Crystal record: In2Se2TeS (C2/m)

This crystal was derived from BSeS (P-1) by replacing B by In, then making a 2 + 2 superlattice of S and Te (001) planes (on the ordered crystal's own axes).

How was it computed?
We optimised the atoms and lattice with plane-wave r2SCAN in our DFT code, keeping the symmetry. We then ran the hybrid HSE06 (VASP) on the result. For comparison we relaxed it with PBEsol (our DFT code).

Computing times, on virtual CPUs of a shared AMD EPYC server
Method | k-points | One run
r2SCAN (our DFT code) | 8×8×3 | 1.8 min on 2 CPUs
r2SCAN (VASP) | 8×8×3 | not given
PBEsol (our DFT code) | 8×8×3 | 2 min on 1 CPU
TASK (VASP) | 8×8×3 | not given
sX-LDA (VASP) | 5×5×2 | not given
HSE06 (VASP) | 5×5×2 | not given
One run is the wall time to compute the 12-atom cell from scratch, at fixed geometry with those k-points, plus any analysis of its bands, orbitals and charges, which differs between methods.

Spin-orbit coupling is left out of the properties listed below, though the crystal holds Te. The formation energy's elemental references include the S8 molecule. The density of states is a broadened average over interpolated bands, and can be 20% or more from the value at the Fermi level itself.

What does the calculation predict?
Property | Method and value
Band gap (eV) | r2SCAN gives 0.07, HSE06 gives 0.38, PBEsol gives 0.00
Formation energy (eV/atom) | r2SCAN gives −0.462, PBEsol gives −0.326
Volume per atom (Å³) | r2SCAN gives 27.07, PBEsol gives 25.83
Density of states within 0.4 eV of E_F (states/eV per atom) | PBEsol gives 0.15

What is known of its stability?
At 0 K, the machine-learned potential PET-MAD-S 1.6 finds no imaginary vibration in a supercell of 24 atoms.

Where are the atoms?
The crystal is monoclinic (C2/m). Its primitive cell in extended XYZ format, in Å:
12
Lattice="1.0934 -3.8381 0.0001 -7.4804 -0.0562 -0.2917 -1.435 -0.409 -11.349" pbc="T T T"
In -3.75 -1.069 -10.431
In -2.907 -0.828 -4.445
In -4.915 -3.475 -7.195
In -4.072 -3.235 -1.21
Te -3.463 -0.987 -7.429
Te -4.359 -3.317 -4.212
S -2.924 -0.833 -1.601
S -4.898 -3.47 -10.039
Se -1.35 -2.46 -10.273
Se -0.457 -2.205 -4.529
Se -7.365 -2.098 -7.112
Se -6.472 -1.844 -1.367